Crystal record: Ti2Co5NiAl4 (I4/mmm)

This crystal was built from TaCo3Al2 (P4/mmm) by replacing 16.7% of the Co by Ni in an ordered pattern, then replacing Ta by Ti.

Method
r2SCAN: meta-GGA DFT (our DFT code), gave the structure
HSE06: hybrid DFT (our DFT code), relaxed for itself
PBEsol: plane-wave DFT (our DFT code), relaxed for itself
PET-OMat-S: machine-learned potential, relaxed for itself

Computing times, on virtual CPUs of a shared AMD EPYC server
Method | k-points | One run
r2SCAN (our DFT code) | 8×8×8 | 68 s on 1 CPU
PBEsol (our DFT code) | 8×8×8 | 45 s on 1 CPU
OFR2 (VASP) | 8×8×8 | not given
r2SCAN+rVV10 (our DFT code) | 8×8×8 | 47 s on 1 CPU
HSE06 (our DFT code) | 8×8×8 | 78 s on 12 CPUs
HSE12s (our DFT code) | 8×8×8 | 82 s on 12 CPUs
PET-OMat-S | n/a | under 1 s on 1 CPU
One run is the wall time to compute the 12-atom cell from scratch, at fixed geometry with those k-points, plus any analysis of its bands, orbitals and charges, which differs between methods.

The properties listed below are for a state with no moment on Co or Ni. HSE06 tends to make a metal's bands too wide and its moments too large, so a GGA is often nearer to measurement. The density of states is a broadened average over interpolated bands, and can be 20% or more from the value at the Fermi level itself.

Structure
data_Ti2Co5NiAl4
_symmetry_space_group_name_H-M 'I4/mmm'
_symmetry_Int_Tables_number 139
_cell_length_a 4.116
_cell_length_b 4.116
_cell_length_c 16.89
_cell_angle_alpha 90
_cell_angle_beta 90
_cell_angle_gamma 90
loop_
_atom_site_label
_atom_site_fract_x
_atom_site_fract_y
_atom_site_fract_z
Al1 0 0.5 0.0815
Ni1 0 0 0.5
Co1 0 0 0
Co2 0 0 0.3326
Co3 0 0 0.1655
Ti1 0 0.5 0.25

Stability
At 0 K, PBEsol finds no imaginary vibration at the zone centre.

Properties
Property | r2SCAN | HSE06 | PBEsol | PET-OMat-S
Formation energy (eV/atom) | −0.490 | −0.373 | −0.578 | −0.562
Volume per atom (Å³) | 11.92 | 11.80 | 11.84 | 12.28
Bulk modulus (GPa) | 192 | n/a | 191 | 164
Density of states within 0.4 eV of E_F (states/eV per atom) | 0.67 | 0.44 | 0.68 | n/a
Shear modulus (GPa) | 76 | n/a | 75 | 74
Debye temperature from elasticity (K) | 501 | n/a | 498 | 495
Highest phonon at Γ (cm⁻¹) | n/a | n/a | 384 | 357

It has no band gap in r2SCAN, and the states at the Fermi level are mainly Co d. It has none in HSE06 or HSE12s either.